Relaxed structures: Ba2BiTaO6

In Ba2BiTaO6, every Ba atom was replaced by Ca, Sr or Pb. Each began in the structure of Ba2BiTaO6, and the atoms and the lattice relaxed within its symmetry.

Ba2BiTaO6 (C2/m), relaxed in SCAN (VASP):
{"group": "C2/m", "cell": {"a": 10.443, "b": 6.034, "c": 6.102, "beta": 125.27}, "sites": [["Ba", "4i", 0.2484, 0, 0.2434], ["Bi", "2c", 0, 0, 0.5], ["O", "4i", 0.2287, 0.5, 0.2937], ["O", "8j", 0.0353, 0.2677, 0.8082], ["Ta", "2b", 0, 0.5, 0]]}

Ca2BiTaO6 (C2/m), unstable to distortion according to a learned potential, relaxed in SCAN (VASP):
{"group": "C2/m", "cell": {"a": 9.882, "b": 5.841, "c": 5.768, "beta": 123.51}, "sites": [["Bi", "2c", 0, 0, 0.5], ["Ca", "4i", 0.2467, 0, 0.2139], ["O", "4i", 0.2208, 0.5, 0.3553], ["O", "8j", 0.0767, 0.2636, 0.8512], ["Ta", "2b", 0, 0.5, 0]]}

Sr2BiTaO6 (C2/m), unstable to distortion according to a learned potential, relaxed in SCAN (VASP):
{"group": "C2/m", "cell": {"a": 10.132, "b": 5.91, "c": 5.973, "beta": 124.47}, "sites": [["Bi", "2c", 0, 0, 0.5], ["O", "4i", 0.2253, 0.5, 0.3282], ["O", "8j", 0.0594, 0.2648, 0.8337], ["Sr", "4i", 0.2464, 0, 0.2288], ["Ta", "2b", 0, 0.5, 0]]}

Pb2BiTaO6 (C2/m), relaxed in PBEsol (VASP):
{"group": "C2/m", "cell": {"a": 10.083, "b": 5.872, "c": 6.089, "beta": 124.42}, "sites": [["Bi", "2c", 0, 0, 0.5], ["O", "4i", 0.2235, 0.5, 0.3204], ["O", "8j", 0.0636, 0.2607, 0.8403], ["Pb", "4i", 0.2453, 0, 0.2159], ["Ta", "2b", 0, 0.5, 0]]}

Pb2BiTaO6 (C2/m), relaxed in SCAN (VASP):
{"group": "C2/m", "cell": {"a": 10.069, "b": 5.861, "c": 6.1, "beta": 124.38}, "sites": [["Bi", "2c", 0, 0, 0.5], ["O", "4i", 0.2226, 0.5, 0.3177], ["O", "8j", 0.0645, 0.2604, 0.8419], ["Pb", "4i", 0.2451, 0, 0.2128], ["Ta", "2b", 0, 0.5, 0]]}

Sr2BiTaO6 (C2/m), held on the lattice of Ba2BiTaO6, relaxed in PBEsol (VASP):
{"group": "C2/m", "cell": {"a": 10.39, "b": 6.01, "c": 6.089, "beta": 125.2}, "sites": [["Bi", "2c", 0, 0, 0.5], ["O", "4i", 0.225, 0.5, 0.3279], ["O", "8j", 0.0585, 0.2662, 0.8342], ["Sr", "4i", 0.2474, 0, 0.2263], ["Ta", "2b", 0, 0.5, 0]]}

Sr2BiTaO6 (C2/m), held on the lattice of Ba2BiTaO6, relaxed in SCAN (VASP):
{"group": "C2/m", "cell": {"a": 10.443, "b": 6.034, "c": 6.102, "beta": 125.27}, "sites": [["Bi", "2c", 0, 0, 0.5], ["O", "4i", 0.2249, 0.5, 0.324], ["O", "8j", 0.0559, 0.267, 0.8319], ["Sr", "4i", 0.2475, 0, 0.2285], ["Ta", "2b", 0, 0.5, 0]]}
